Relaxed structures: MgGeN2

The amount of Co in MgGeN2 was varied, by putting it in place of one Ge atom in cells of 32 and 16 atoms. In each cell the atoms and the lattice relaxed.

Co substituting for Ge in MgGeN2 (Pna21), 12.5% Co, spin-polarized, relaxed in HSE06:
32
Lattice="-5.5078 0.0002 5.1659 5.5073 -0.0004 5.1651 -0.0006 6.5924 5.1654" pbc="T T T"
N 0.555 0.943 2.114
Ge -0.413 2.451 2.64
N -3.104 0.709 4.478
N 2.437 0.712 4.482
N -0.334 2.584 4.492
Mg 0.48 0.801 5.163
Mg -2.294 2.482 5.164
Mg 3.23 2.506 5.172
Ge 0.404 4.126 5.194
N 0.33 3.992 7.049
N -2.411 5.898 7.064
N 0.561 0.946 7.254
N -2.201 2.345 7.259
N 3.309 2.346 7.271
Mg -3.22 4.114 7.73
Ge -3.159 0.832 7.794
Ge 2.346 0.829 7.788
Ge -0.407 2.458 7.764
Mg 2.274 4.109 7.759
Mg -0.463 5.761 7.765
N -0.327 2.593 9.62
N -3.317 4.251 9.837
N 4.963 5.648 9.839
N 2.226 4.261 9.855
N -0.584 5.65 9.861
Mg 0.466 0.816 10.343
Co 0.412 4.118 10.377
Ge -2.367 5.769 10.37
Ge 3.178 5.774 10.373
N 0.322 3.981 12.242
N -2.436 5.891 12.228
Mg -0.473 5.779 12.893

Co substituting for Ge in MgGeN2 (Pna21), 12.5% Co, spin-polarized, relaxed in PBEsol (doubtful):
32
Lattice="-5.5305 0.0014 5.1891 5.4647 -0.0005 5.1186 -0.034 6.6475 5.1545" pbc="T T T"
N 0.527 0.938 2.108
Ge -0.442 2.46 2.614
N -3.116 0.712 4.494
N 2.414 0.731 4.469
N -0.357 2.612 4.473
Mg 0.455 0.827 5.144
Mg 3.215 2.537 5.132
Mg -2.323 2.504 5.159
Ge 0.373 4.162 5.178
N 0.287 4.027 7.038
N -2.45 5.934 7.072
N 0.5 0.948 7.23
N 3.23 2.357 7.226
N -2.246 2.372 7.267
Mg -3.286 4.146 7.698
Mg 2.233 4.133 7.735
Ge -3.201 0.844 7.8
Ge 2.292 0.824 7.75
Ge -0.433 2.484 7.774
Mg -0.493 5.798 7.769
N -0.352 2.617 9.641
N -3.368 4.286 9.814
N 2.154 4.287 9.819
N 4.898 5.696 9.779
N -0.618 5.708 9.894
Mg 0.398 0.816 10.317
Co 0.351 4.19 10.344
Ge 3.104 5.82 10.319
Ge -2.428 5.814 10.375
N 0.163 4.023 12.162
N -2.53 5.935 12.235
Mg -0.558 5.836 12.858

Co substituting for Ge in MgGeN2 (Pna21), 12.5% Co, spin-polarized, relaxed in r2SCAN:
32
Lattice="-5.5134 -0.0004 5.174 5.5143 0.0003 5.1748 0.0009 6.5979 5.1743" pbc="T T T"
N 0.554 0.941 2.116
Ge -0.413 2.454 2.649
N -3.111 0.714 4.486
N 2.44 0.715 4.492
N -0.334 2.583 4.505
Mg 0.481 0.798 5.171
Mg -2.296 2.486 5.171
Mg 3.237 2.509 5.182
Ge 0.407 4.129 5.205
N 0.332 3.997 7.064
N -2.41 5.9 7.078
N 0.561 0.942 7.262
N -2.205 2.35 7.267
N 3.313 2.352 7.282
Mg -3.225 4.118 7.744
Ge -3.161 0.832 7.807
Ge 2.35 0.83 7.802
Ge -0.408 2.458 7.777
Mg 2.277 4.113 7.774
Mg -0.463 5.765 7.782
N -0.328 2.592 9.635
N -3.316 4.252 9.851
N 2.234 4.267 9.869
N -0.584 5.66 9.874
N 4.975 5.657 9.853
Mg 0.466 0.819 10.361
Co 0.416 4.119 10.395
Ge -2.367 5.777 10.387
Ge 3.187 5.78 10.392
N -2.435 5.893 12.25
N 0.326 3.984 12.268
Mg -0.47 5.781 12.915

Co substituting for Ge in MgGeN2 (Pna21), 25% Co, spin-polarized, relaxed in HSE06:
16
Lattice="-0.0003 -0.0007 5.1656 5.5214 0.0005 -0.0003 0.0005 6.5909 -0.0011" pbc="T T T"
Mg 0.48 0.803 0.008
Mg 3.23 2.504 0.004
Co 0.414 4.115 0.032
Ge 3.171 5.78 0.04
N 0.325 3.975 1.899
N 3.095 5.895 1.899
N 0.561 0.937 2.103
N 3.315 2.346 2.099
Ge 2.353 0.831 2.628
Ge 5.106 2.443 2.617
Mg 2.283 4.113 2.574
Mg 5.054 5.762 2.578
N 2.422 0.719 4.482
N 5.188 2.579 4.47
N 2.226 4.265 4.678
N 4.95 5.658 4.684

Co substituting for Ge in MgGeN2 (Pna21), 25% Co, spin-polarized, relaxed in PBEsol (doubtful):
16
Lattice="-0.0129 -0.0298 5.1173 5.498 0.0535 -0.0138 0.0637 6.645 -0.0381" pbc="T T T"
Mg 0.491 0.822 0.003
Mg 3.219 2.584 -0.014
Co 0.45 4.172 -0.015
Ge 3.227 5.849 -0.005
N 0.338 3.95 1.789
N 3.145 5.945 1.858
N 0.546 0.909 2.103
N 3.288 2.382 2.073
Mg 2.287 4.163 2.494
Mg 5.109 5.819 2.479
Ge 2.351 0.848 2.6
Ge 5.089 2.501 2.577
N 2.443 0.743 4.457
N 5.176 2.657 4.457
N 2.205 4.339 4.594
N 5.038 5.692 4.596

Co substituting for Ge in MgGeN2 (Pna21), 25% Co, spin-polarized, relaxed in r2SCAN:
16
Lattice="0.0007 -0.0005 5.1755 5.5293 0.0021 0.0007 0.0024 6.595 -0.0009" pbc="T T T"
Mg 0.479 0.802 0.008
Mg 3.236 2.509 0.003
Co 0.418 4.115 0.034
Ge 3.181 5.788 0.04
N 0.329 3.976 1.909
N 3.104 5.898 1.904
N 0.562 0.934 2.103
N 3.318 2.352 2.1
Ge 2.357 0.833 2.633
Ge 5.113 2.445 2.626
Mg 2.285 4.118 2.582
Mg 5.064 5.763 2.587
N 2.422 0.725 4.491
N 5.193 2.576 4.481
N 2.236 4.271 4.683
N 4.961 5.669 4.69
